Relaxed structures: MgTiF6

In MgTiF6, one Ti atom in 4 was replaced by Ga, Zr or Sb. All runs used one cell of 32 atoms, in which the atoms and the lattice relaxed.

Ga substituting for Ti in MgTiF6 (R-3), 1 in 4, spin-polarized, relaxed in r2SCAN (doubtful: the cells may differ in a second way, such as a distortion that only some of them made, so their differences needn't come from the stated change):
{"group": "R-3", "cell": {"a": 10.518, "c": 13.359}, "sites": [["F", "18f", 0.0032, 0.2144, 0.754], ["F", "18f", 0.0067, 0.7163, 0.751], ["F", "18f", 0.0429, 0.1622, 0.4184], ["F", "18f", 0.0468, 0.8752, 0.914], ["Ga", "3b", 0, 0, 0.5], ["Mg", "3a", 0, 0, 0], ["Mg", "9e", 0, 0.5, 0], ["Ti", "9d", 0, 0.5, 0.5]]}

Ga substituting for Ti in MgTiF6 (R-3), 1 in 4, spin-polarized, relaxed in PBEsol:
{"group": "R-3", "cell": {"a": 10.889, "c": 13.352}, "sites": [["F", "18f", 0.0046, 0.2453, 0.7535], ["F", "18f", 0.0062, 0.7461, 0.7519], ["F", "18f", 0.0751, 0.1632, 0.4184], ["F", "18f", 0.0779, 0.9059, 0.914], ["Ga", "3b", 0, 0, 0.5], ["Mg", "3a", 0, 0, 0], ["Mg", "9e", 0, 0.5, 0], ["Ti", "9d", 0, 0.5, 0.5]]}

Zr substituting for Ti in MgTiF6 (R-3), 1 in 4, relaxed in PBEsol:
{"group": "R-3", "cell": {"a": 10.881, "c": 13.428}, "sites": [["F", "18f", 0.005, 0.2685, 0.2358], ["F", "18f", 0.016, 0.2409, 0.7435], ["F", "18f", 0.0481, 0.1679, 0.4142], ["F", "18f", 0.0855, 0.9132, 0.9144], ["Mg", "3a", 0, 0, 0], ["Mg", "9e", 0, 0.5, 0], ["Ti", "9d", 0, 0.5, 0.5], ["Zr", "3b", 0, 0, 0.5]]}

Sb substituting for Ti in MgTiF6 (R-3), 1 in 4, spin-polarized, relaxed in r2SCAN (doubtful: the cells may differ in a second way, such as a distortion that only some of them made, so their differences needn't come from the stated change):
{"group": "R-3", "cell": {"a": 10.485, "c": 13.504}, "sites": [["F", "18f", 0.0017, 0.2925, 0.2407], ["F", "18f", 0.0099, 0.213, 0.7491], ["F", "18f", 0.0227, 0.1674, 0.413], ["F", "18f", 0.0521, 0.8797, 0.9151], ["Mg", "3a", 0, 0, 0], ["Mg", "9e", 0, 0.5, 0], ["Sb", "3b", 0, 0, 0.5], ["Ti", "9d", 0, 0.5, 0.5]]}

Sb substituting for Ti in MgTiF6 (R-3), 1 in 4, spin-polarized, relaxed in PBEsol:
{"group": "R-3", "cell": {"a": 10.812, "c": 13.423}, "sites": [["F", "18f", 0.0079, 0.2736, 0.2334], ["F", "18f", 0.0173, 0.2374, 0.7419], ["F", "18f", 0.0329, 0.1671, 0.4128], ["F", "18f", 0.0849, 0.9126, 0.9147], ["Mg", "3a", 0, 0, 0], ["Mg", "9e", 0, 0.5, 0], ["Sb", "3b", 0, 0, 0.5], ["Ti", "9d", 0, 0.5, 0.5]]}
